Fe14CoIn (Cmmm)

Fe14CoIn was modelled from Fe14CoGa (Cmmm) by replacing Ga by In.

How was it computed?
Structure relaxed by PBEsol in the program VASP. Relaxed separately: the machine-learned potential PET-OMat-S.

Computing times, on virtual CPUs of a shared Intel Xeon server
Method | k-points | One run
PBEsol (VASP) | 7×7×4 | not given
PET-OMat-S | n/a | under 1 s on 1 CPU
PBEsol+DMFT (w2dynamics) | 8×8×4 | 22 min on 16 CPUs
One run is the wall time to compute the 16-atom cell from scratch, at fixed geometry with those k-points, plus any analysis of its bands, orbitals and charges, which differs between methods. DMFT's k-points and times are for primitive cells, which can have fewer atoms, and one run covers its bands and all the iterations of its loop.

The density of states is a broadened average over interpolated bands, and can be 20% or more from the value at the Fermi level itself. The spins were started parallel, and another order may lie lower.

What does the calculation predict?
Property | Method and value
Formation energy (eV/atom) | PBEsol gives 0.079, PET-OMat-S gives 0.068
Spin moment per atom (μB) | PBEsol gives 2.12
Volume per atom (Å³) | PBEsol gives 11.51, PET-OMat-S gives 12.09
Bulk modulus (GPa) | PET-OMat-S gives 140
Density of states within 0.4 eV of E_F (states/eV per atom) | PBEsol gives 0.90

It has no band gap in PBEsol, and the states at the Fermi level are mainly Fe d. Dynamical mean-field theory (PBEsol+DMFT in w2dynamics; U = 7.3 eV and J = 0.88 eV on Co d; U = 6.6 eV and J = 0.82 eV on Fe d) describes the paramagnet at 600 K. Such results depend on U and J. The paramagnet is a bad metal, in which d electrons of Fe scatter too strongly to form quasiparticles, so it has no mass enhancement. It has unscreened d moments of up to 1.9 μB.

What is known of its stability?
At 0 K, PET-OMat-S finds no imaginary vibration in a supercell of 64 atoms. In PBEsol it is unstable against its elements.

Where are the atoms?
The crystal is orthorhombic, Cmmm (No. 65), with a = 5.711 Å, b = 8.055 Å, c = 8.004 Å. Its sites are Fe 2a (0, 0, 0), 2b (0, 1/2, 0), 4e (1/4, 1/4, 0), 4f (1/4, 1/4, 1/2), 8n (0, 0.248, 0.248), 8o (0.260, 0, 0.240); Co 2c (0, 1/2, 1/2); In 2d (0, 0, 1/2).